Crystal record: H2HgSnO4 (Pmc21)

H2HgSnO4 was modelled from H2HgSiO4 (Pmc21; itself made from HGaO2 by substitution) by replacing Si by Sn.

How was it computed?
r2SCAN: meta-GGA DFT (VASP), gave the structure
HSE06@PBE: hybrid DFT (GPAW), at the r2SCAN geometry
PBEsol: plane-wave DFT (VASP), relaxed for itself

Computing times, on virtual CPUs of a shared server
Method | k-points | One run
r2SCAN (VASP) | 8×5×2 | not given
r2SCAN (GPAW) | 8×5×2 | 8.2 min on 8 CPUs
PBEsol (VASP) | 8×5×2 | not given
SCAN (VASP) | 8×5×2 | not given
HSE06@PBE (GPAW) | 5×3×1 | 2.5 min on 4 CPUs
One run is the wall time to compute the 16-atom cell from scratch, at fixed geometry with those k-points, plus any analysis of its bands, orbitals and charges, which differs between methods.

A machine-learned potential finds that this structure, once disturbed, distorts and gains at least 5 meV per atom. Spin-orbit coupling is left out of the properties listed below, though the crystal holds Hg.

What does the calculation predict?
Property | r2SCAN | HSE06@PBE | PBEsol
Band gap (eV) | 0.66 | 1.72 | 0.17
Formation energy (eV/atom) | −1.141 | n/a | −1.132
Volume per atom (Å³) | 11.09 | n/a | 10.93
Harmonic-mean electron mass (m_e) | 0.249 | n/a | n/a
Harmonic-mean hole mass (m_e) | 2.42 | n/a | n/a

In r2SCAN the gap is direct; the valence edge is mainly O p and Hg d; the conduction edge is mainly Hg s, O s and Sn s. In GPAW, r2SCAN gives a band gap of 0.75 eV.

What is known of its stability?
At 0 K, the machine-learned potential MACE-MPA-0 finds it unstable against strain.

Where are the atoms?
The crystal is orthorhombic (Pmc21). Its primitive cell in extended XYZ format, in Å:
16
Lattice="3.2716 0 0 0 4.9151 0 0 0 11.0309" pbc="T T T"
H 0 4.279 6.728
H 0 0.636 1.212
H 1.636 2.901 4.468
H 1.636 2.014 9.984
O 0 2.862 7.332
O 0 2.053 1.817
O 1.636 4.062 3.343
O 1.636 0.853 8.859
O 0 0.338 6.429
O 0 4.577 0.914
O 1.636 2.012 4.95
O 1.636 2.904 10.465
Sn 1.636 1.636 6.996
Sn 1.636 3.279 1.481
Hg 0 0.632 3.877
Hg 0 4.283 9.392